Relaxed structures: Cs2AgSbI6

In Cs2AgSbI6 at 6 GPa, every I atom was replaced by Cl or Br. Each began in the structure of Cs2AgSbI6, and the atoms and the lattice relaxed at 6 GPa within its symmetry.

Cs2AgSbI6 (P4/mmm), at 6 GPa, relaxed in PBE (Quantum ESPRESSO):
{"group": "P4/mmm", "cell": {"a": 5.684, "c": 11.349}, "sites": [["Ag", "1d", 0.5, 0.5, 0.5], ["Cs", "2g", 0, 0, 0.2684], ["I", "2e", 0, 0.5, 0.5], ["I", "2f", 0, 0.5, 0], ["I", "2h", 0.5, 0.5, 0.2532], ["Sb", "1c", 0.5, 0.5, 0]]}

Cs2AgSbCl6 (P4/mmm), at 6 GPa, relaxed in PBE (Quantum ESPRESSO):
{"group": "P4/mmm", "cell": {"a": 5.136, "c": 10.339}, "sites": [["Ag", "1d", 0.5, 0.5, 0.5], ["Cl", "2e", 0, 0.5, 0.5], ["Cl", "2f", 0, 0.5, 0], ["Cl", "2h", 0.5, 0.5, 0.2465], ["Cs", "2g", 0, 0, 0.2791], ["Sb", "1c", 0.5, 0.5, 0]]}

Cs2AgSbBr6 (P4/mmm), at 6 GPa, relaxed in PBE (Quantum ESPRESSO):
{"group": "P4/mmm", "cell": {"a": 5.36, "c": 10.776}, "sites": [["Ag", "1d", 0.5, 0.5, 0.5], ["Br", "2e", 0, 0.5, 0.5], ["Br", "2f", 0, 0.5, 0], ["Br", "2h", 0.5, 0.5, 0.2497], ["Cs", "2g", 0, 0, 0.2745], ["Sb", "1c", 0.5, 0.5, 0]]}
